Relaxed structures: Mn2OSe

Hydrostatic pressure was applied to Mn2OSe. The atoms and the lattice relaxed at each pressure.

Mn2OSe (R-3m), at 5 GPa, spin-polarized, relaxed in PBEsol (Quantum ESPRESSO):
{"group": "R-3m", "cell": {"a": 3.256, "c": 16.586}, "sites": [["Mn", "6c", 0, 0, 0.269], ["O", "3a", 0, 0, 0], ["Se", "3b", 0, 0, 0.5]]}

Mn2OSe (R-3m), at 10 GPa, spin-polarized, relaxed in PBEsol (Quantum ESPRESSO):
{"group": "R-3m", "cell": {"a": 3.219, "c": 16.331}, "sites": [["Mn", "6c", 0, 0, 0.2692], ["O", "3a", 0, 0, 0], ["Se", "3b", 0, 0, 0.5]]}

Mn2OSe (R-3m), at 15 GPa, spin-polarized, relaxed in PBEsol (Quantum ESPRESSO):
{"group": "R-3m", "cell": {"a": 3.184, "c": 16.104}, "sites": [["Mn", "6c", 0, 0, 0.2694], ["O", "3a", 0, 0, 0], ["Se", "3b", 0, 0, 0.5]]}
